Monoclinic Sn2GeSi from first principles

The starting structure is that of Sn (Fd-3m), with 1/4 of the Sn replaced by Si and 1/4 of the Sn replaced by Ge in one ordered arrangement.

GPAW relaxed the cell in PBE, with GPAW's PBE PAW data sets, plane waves to 550 eV, Gaussian smearing of 0.02 eV. A copy was also relaxed with the machine-learned potential MACE-MPA-0.

Computing times, on virtual CPUs of a shared server
Method | k-points | One run
PBE (GPAW) | 6×6×4 | 2.2 min on 4 CPUs
MACE-MPA-0 | n/a | under 1 s on 1 CPU
One run is the wall time to compute the 8-atom cell from scratch, at fixed geometry with those k-points, plus any analysis of its bands, orbitals and charges, which differs between methods.

Property | Method and value
Formation energy (eV/atom) | PBE gives 0.096, MACE-MPA-0 gives 0.076
Volume per atom (Å³) | PBE gives 28.52, MACE-MPA-0 gives 27.75
Bulk modulus (GPa) | MACE-MPA-0 gives 54

It has no band gap in PBE.

At 0 K, MACE-MPA-0 finds no imaginary vibration in a supercell of 64 atoms. In PBE it is unstable against its elements.

{"space_group": "C2/m (No. 12)", "abc_angstrom": [14.186, 4.307, 7.583], "angles": [90, 99.89, 90], "sites": [["Si", "4i", 0.7807, 0, 0.0707], ["Ge", "4i", 0.0436, 0, 0.869], ["Sn", "4i", 0.5197, 0, 0.3225], ["Sn", "4i", 0.2778, 0, 0.6175]]}